Relaxed structures: Ge3Si3C2

One point defect at a time was put into Ge3Si3C2: Ge vacancy (next to 1 C); Si-on-Ge antisite (next to 4 Si). The perfect cell has 32 atoms. Its lattice was held, and the atoms relaxed.

Ge3Si3C2 (R3m), relaxed in PBEsol (VASP):
{"group": "R3m", "cell": {"a": 3.482, "c": 35.837}, "sites": [["C", "3a", 0, 0, 0.0638], ["C", "3a", 0, 0, 0.5602], ["Ge", "3a", 0, 0, 0.0076], ["Ge", "3a", 0, 0, 0.2442], ["Ge", "3a", 0, 0, 0.8109], ["Si", "3a", 0, 0, 0.311], ["Si", "3a", 0, 0, 0.5075], ["Si", "3a", 0, 0, 0.7448]]}

A neutral Ge vacancy (next to 1 C) in Ge3Si3C2 (R3m), 32-atom cell, relaxed in PBEsol (VASP):
{"group": "R3m", "cell": {"a": 6.963, "c": 35.837}, "sites": [["C", "3a", 0, 0, 0.0665], ["C", "3a", 0, 0, 0.5642], ["C", "9b", 0, 0.5, 0.5601], ["C", "9b", 0.1684, 0.3368, 0.3948], ["Ge", "3a", 0, 0, 0.2443], ["Ge", "3a", 0, 0, 0.8099], ["Ge", "9b", 0.1691, 0.3383, 0.5806], ["Ge", "9b", 0.1713, 0.3426, 0.143], ["Ge", "9b", 0.1753, 0.3506, 0.338], ["Si", "3a", 0, 0, 0.3114], ["Si", "3a", 0, 0, 0.5117], ["Si", "3a", 0, 0, 0.7429], ["Si", "9b", 0.0106, 0.5053, 0.7418], ["Si", "9b", 0.1681, 0.3362, 0.8411], ["Si", "9b", 0.212, 0.4239, 0.6477]]}

A neutral Si-on-Ge antisite (next to 4 Si) in Ge3Si3C2 (R3m), 32-atom cell, relaxed in PBEsol (VASP):
{"group": "R3m", "cell": {"a": 6.963, "c": 35.837}, "sites": [["C", "3a", 0, 0, 0.0602], ["C", "3a", 0, 0, 0.5637], ["C", "9b", 0.0001, 0.5, 0.5639], ["C", "9b", 0.0003, 0.5002, 0.0601], ["Ge", "3a", 0, 0, 0.5075], ["Ge", "3a", 0, 0, 0.744], ["Ge", "9b", 0.0007, 0.5004, 0.3109], ["Ge", "9b", 0.1667, 0.3334, 0.0775], ["Ge", "9b", 0.1667, 0.3334, 0.841], ["Si", "3a", 0, 0, 0.0074], ["Si", "3a", 0, 0, 0.2456], ["Si", "3a", 0, 0, 0.3114], ["Si", "3a", 0, 0, 0.811], ["Si", "9b", 0.0001, 0.5001, 0.811], ["Si", "9b", 0.004, 0.502, 0.0072], ["Si", "9b", 0.1667, 0.3334, 0.5782]]}
